Relaxed structures: C6H5FN2

Hydrostatic pressure was applied to C6H5FN2. The atoms and the lattice relaxed at each pressure.

C6H5FN2 (P-1), at 1.5 GPa, relaxed in r2SCAN+D3(BJ):
{"group": "P-1", "cell": {"a": 5.719, "b": 6.675, "c": 7.695, "alpha": 67.82, "beta": 70.28, "gamma": 77.85}, "sites": [["C", "2i", 0.2605, 0.3482, 0.2115], ["C", "2i", 0.2669, 0.8495, 0.7996], ["C", "2i", 0.2929, 0.7968, 0.4987], ["C", "2i", 0.3548, 0.3277, 0.3615], ["C", "2i", 0.3782, 0.8228, 0.9415], ["C", "2i", 0.4036, 0.7714, 0.6464], ["F", "2i", 0.2054, 0.3193, 0.8041], ["H", "2i", 0.0771, 0.4303, 0.2067], ["H", "2i", 0.0824, 0.9324, 0.8048], ["H", "2i", 0.2451, 0.384, 0.4818], ["H", "2i", 0.2808, 0.8764, 0.0657], ["H", "2i", 0.2864, 0.3012, 0.9111], ["N", "2i", 0.1929, 0.8207, 0.3838], ["N", "2i", 0.3915, 0.2746, 0.0638]]}

C6H5FN2 (P-1), at 1.5 GPa, relaxed in rVV10:
{"group": "P-1", "cell": {"a": 5.742, "b": 6.693, "c": 7.689, "alpha": 68.51, "beta": 70.1, "gamma": 77.51}, "sites": [["C", "2i", 0.2583, 0.3527, 0.2152], ["C", "2i", 0.2673, 0.8516, 0.7994], ["C", "2i", 0.2909, 0.7999, 0.4959], ["C", "2i", 0.3545, 0.3297, 0.3655], ["C", "2i", 0.3794, 0.8229, 0.9419], ["C", "2i", 0.4031, 0.7725, 0.6439], ["F", "2i", 0.2061, 0.3218, 0.8045], ["H", "2i", 0.0745, 0.4378, 0.2111], ["H", "2i", 0.0826, 0.9371, 0.8056], ["H", "2i", 0.2457, 0.3861, 0.4881], ["H", "2i", 0.2828, 0.8767, 0.068], ["H", "2i", 0.2875, 0.3037, 0.9171], ["N", "2i", 0.1885, 0.8258, 0.3812], ["N", "2i", 0.3891, 0.2776, 0.0652]]}

C6H5FN2 (P-1), at 1.5 GPa, relaxed in r2SCAN+D4:
{"group": "P-1", "cell": {"a": 5.729, "b": 6.695, "c": 7.698, "alpha": 67.75, "beta": 70.4, "gamma": 77.78}, "sites": [["C", "2i", 0.2608, 0.3482, 0.2107], ["C", "2i", 0.2677, 0.8495, 0.7996], ["C", "2i", 0.2929, 0.7966, 0.4991], ["C", "2i", 0.3551, 0.3276, 0.3607], ["C", "2i", 0.3789, 0.8227, 0.9416], ["C", "2i", 0.4038, 0.7713, 0.6469], ["F", "2i", 0.2052, 0.3196, 0.8042], ["H", "2i", 0.0776, 0.4302, 0.2057], ["H", "2i", 0.0835, 0.9323, 0.8046], ["H", "2i", 0.2458, 0.384, 0.4807], ["H", "2i", 0.2818, 0.8762, 0.0656], ["H", "2i", 0.2866, 0.3012, 0.9116], ["N", "2i", 0.1928, 0.8204, 0.3843], ["N", "2i", 0.3913, 0.2747, 0.0633]]}

C6H5FN2 (P-1), at 3 GPa, relaxed in r2SCAN+D3(BJ):
{"group": "P-1", "cell": {"a": 5.608, "b": 6.522, "c": 7.627, "alpha": 67.33, "beta": 69.72, "gamma": 77.97}, "sites": [["C", "2i", 0.2553, 0.3471, 0.2069], ["C", "2i", 0.2623, 0.8488, 0.8013], ["C", "2i", 0.2969, 0.7935, 0.4979], ["C", "2i", 0.3466, 0.329, 0.3591], ["C", "2i", 0.371, 0.8244, 0.9455], ["C", "2i", 0.4067, 0.769, 0.6474], ["F", "2i", 0.2077, 0.3168, 0.7977], ["H", "2i", 0.0684, 0.4292, 0.2007], ["H", "2i", 0.0743, 0.932, 0.8046], ["H", "2i", 0.2312, 0.386, 0.4802], ["H", "2i", 0.2678, 0.8783, 0.0708], ["H", "2i", 0.2912, 0.2978, 0.9063], ["N", "2i", 0.1939, 0.8184, 0.3832], ["N", "2i", 0.3937, 0.2722, 0.0585]]}

C6H5FN2 (P-1), at 3 GPa, relaxed in rVV10:
{"group": "P-1", "cell": {"a": 5.644, "b": 6.527, "c": 7.625, "alpha": 68.1, "beta": 69.45, "gamma": 77.57}, "sites": [["C", "2i", 0.2521, 0.3519, 0.2124], ["C", "2i", 0.2632, 0.8499, 0.8011], ["C", "2i", 0.2958, 0.7968, 0.4947], ["C", "2i", 0.3454, 0.3308, 0.3648], ["C", "2i", 0.3726, 0.8235, 0.9457], ["C", "2i", 0.407, 0.7699, 0.6442], ["F", "2i", 0.2094, 0.3187, 0.8001], ["H", "2i", 0.065, 0.4372, 0.207], ["H", "2i", 0.0747, 0.9351, 0.8063], ["H", "2i", 0.2307, 0.3869, 0.489], ["H", "2i", 0.2702, 0.8772, 0.0734], ["H", "2i", 0.2938, 0.3001, 0.9163], ["N", "2i", 0.1894, 0.8244, 0.3808], ["N", "2i", 0.3908, 0.2758, 0.0612]]}

C6H5FN2 (P-1), at 3 GPa, relaxed in r2SCAN+D4:
{"group": "P-1", "cell": {"a": 5.614, "b": 6.541, "c": 7.63, "alpha": 67.23, "beta": 69.81, "gamma": 77.94}, "sites": [["C", "2i", 0.2556, 0.3473, 0.2063], ["C", "2i", 0.2631, 0.8491, 0.8011], ["C", "2i", 0.2968, 0.7934, 0.4984], ["C", "2i", 0.3471, 0.3292, 0.3584], ["C", "2i", 0.3719, 0.8245, 0.9453], ["C", "2i", 0.4068, 0.7691, 0.6478], ["F", "2i", 0.2076, 0.3171, 0.7978], ["H", "2i", 0.069, 0.4295, 0.1998], ["H", "2i", 0.0755, 0.9325, 0.8041], ["H", "2i", 0.2321, 0.3864, 0.4791], ["H", "2i", 0.2691, 0.8786, 0.0702], ["H", "2i", 0.2913, 0.2978, 0.9069], ["N", "2i", 0.1938, 0.818, 0.3836], ["N", "2i", 0.3933, 0.2723, 0.0582]]}

C6H5FN2 (P-1), at 4.5 GPa, relaxed in r2SCAN+D3(BJ):
{"group": "P-1", "cell": {"a": 5.521, "b": 6.437, "c": 7.569, "alpha": 66.5, "beta": 69.4, "gamma": 77.97}, "sites": [["C", "2i", 0.2515, 0.3466, 0.2002], ["C", "2i", 0.2601, 0.8496, 0.8013], ["C", "2i", 0.3012, 0.79, 0.4977], ["C", "2i", 0.3399, 0.3313, 0.3546], ["C", "2i", 0.3657, 0.8271, 0.9483], ["C", "2i", 0.4103, 0.7668, 0.6488], ["F", "2i", 0.2088, 0.3162, 0.7899], ["H", "2i", 0.0623, 0.4289, 0.1915], ["H", "2i", 0.0702, 0.9341, 0.801], ["H", "2i", 0.2201, 0.3904, 0.4747], ["H", "2i", 0.2576, 0.882, 0.0733], ["H", "2i", 0.2953, 0.295, 0.9003], ["N", "2i", 0.195, 0.8159, 0.3831], ["N", "2i", 0.3957, 0.2696, 0.0525]]}

C6H5FN2 (P-1), at 4.5 GPa, relaxed in rVV10 (doubtful: this method may have relaxed the cell to another structure than the given one):
{"group": "P-1", "cell": {"a": 5.599, "b": 6.391, "c": 7.543, "alpha": 67.47, "beta": 68.58, "gamma": 77.07}, "sites": [["C", "2i", 0.244, 0.3549, 0.2129], ["C", "2i", 0.263, 0.8495, 0.8019], ["C", "2i", 0.3012, 0.7946, 0.4928], ["C", "2i", 0.3362, 0.3339, 0.3668], ["C", "2i", 0.3701, 0.8248, 0.9481], ["C", "2i", 0.4124, 0.7667, 0.6436], ["F", "2i", 0.2114, 0.3189, 0.797], ["H", "2i", 0.0552, 0.4435, 0.2054], ["H", "2i", 0.0723, 0.9363, 0.8066], ["H", "2i", 0.2186, 0.3887, 0.4944], ["H", "2i", 0.265, 0.8784, 0.0782], ["H", "2i", 0.3052, 0.2979, 0.9302], ["N", "2i", 0.1891, 0.8272, 0.3806], ["N", "2i", 0.3899, 0.2763, 0.0604]]}

C6H5FN2 (P-1), at 4.5 GPa, relaxed in r2SCAN+D4:
{"group": "P-1", "cell": {"a": 5.526, "b": 6.447, "c": 7.571, "alpha": 66.54, "beta": 69.45, "gamma": 77.94}, "sites": [["C", "2i", 0.2515, 0.3469, 0.2004], ["C", "2i", 0.2608, 0.8496, 0.8012], ["C", "2i", 0.3012, 0.7903, 0.4977], ["C", "2i", 0.3401, 0.3314, 0.3547], ["C", "2i", 0.3666, 0.8269, 0.948], ["C", "2i", 0.4104, 0.7669, 0.6488], ["F", "2i", 0.2089, 0.3163, 0.7907], ["H", "2i", 0.0625, 0.4293, 0.1917], ["H", "2i", 0.0711, 0.9342, 0.801], ["H", "2i", 0.2206, 0.3904, 0.4748], ["H", "2i", 0.2589, 0.8818, 0.073], ["H", "2i", 0.2954, 0.2952, 0.9016], ["N", "2i", 0.1951, 0.8163, 0.3831], ["N", "2i", 0.3952, 0.27, 0.0528]]}

C6H5FN2 (P-1), at 6 GPa, relaxed in r2SCAN+D3(BJ):
{"group": "P-1", "cell": {"a": 5.458, "b": 6.359, "c": 7.516, "alpha": 66.04, "beta": 69.06, "gamma": 77.9}, "sites": [["C", "2i", 0.2478, 0.347, 0.1964], ["C", "2i", 0.259, 0.8499, 0.8011], ["C", "2i", 0.3053, 0.7881, 0.4965], ["C", "2i", 0.3338, 0.3334, 0.3525], ["C", "2i", 0.362, 0.8285, 0.9502], ["C", "2i", 0.4139, 0.7651, 0.6489], ["F", "2i", 0.2099, 0.3158, 0.7853], ["H", "2i", 0.0569, 0.4295, 0.1861], ["H", "2i", 0.0678, 0.9358, 0.7984], ["H", "2i", 0.2106, 0.3939, 0.4726], ["H", "2i", 0.25, 0.8839, 0.0756], ["H", "2i", 0.299, 0.2933, 0.8975], ["N", "2i", 0.1957, 0.8159, 0.3824], ["N", "2i", 0.3969, 0.2685, 0.0488]]}

C6H5FN2 (P-1), at 6 GPa, relaxed in rVV10 (doubtful: this method may have relaxed the cell to another structure than the given one):
{"group": "P-1", "cell": {"a": 5.555, "b": 6.298, "c": 7.477, "alpha": 102.75, "beta": 111.5, "gamma": 103.2}, "sites": [["C", "2i", 0.0592, 0.236, 0.6428], ["C", "2i", 0.0622, 0.1529, 0.8021], ["C", "2i", 0.2023, 0.7919, 0.5094], ["C", "2i", 0.304, 0.3348, 0.633], ["C", "2i", 0.3135, 0.1754, 0.9501], ["C", "2i", 0.4518, 0.6463, 0.2114], ["F", "2i", 0.0067, 0.6834, 0.7937], ["H", "2i", 0.127, 0.9328, 0.194], ["H", "2i", 0.2408, 0.7051, 0.9293], ["H", "2i", 0.2527, 0.558, 0.2031], ["H", "2i", 0.2978, 0.3892, 0.5043], ["H", "2i", 0.3345, 0.1222, 0.0815], ["N", "2i", 0.4288, 0.8274, 0.6202], ["N", "2i", 0.4511, 0.7253, 0.0579]]}

C6H5FN2 (P-1), at 6 GPa, relaxed in r2SCAN+D4:
{"group": "P-1", "cell": {"a": 5.464, "b": 6.369, "c": 7.519, "alpha": 66.08, "beta": 69.09, "gamma": 77.87}, "sites": [["C", "2i", 0.248, 0.347, 0.1965], ["C", "2i", 0.2595, 0.8499, 0.801], ["C", "2i", 0.3054, 0.7881, 0.4967], ["C", "2i", 0.334, 0.3334, 0.3526], ["C", "2i", 0.3626, 0.8284, 0.95], ["C", "2i", 0.414, 0.7651, 0.649], ["F", "2i", 0.21, 0.3159, 0.7859], ["H", "2i", 0.0572, 0.4296, 0.1863], ["H", "2i", 0.0683, 0.9357, 0.7984], ["H", "2i", 0.211, 0.3938, 0.4725], ["H", "2i", 0.2507, 0.8839, 0.0754], ["H", "2i", 0.2991, 0.2934, 0.8984], ["N", "2i", 0.1959, 0.816, 0.3825], ["N", "2i", 0.3967, 0.2686, 0.049]]}
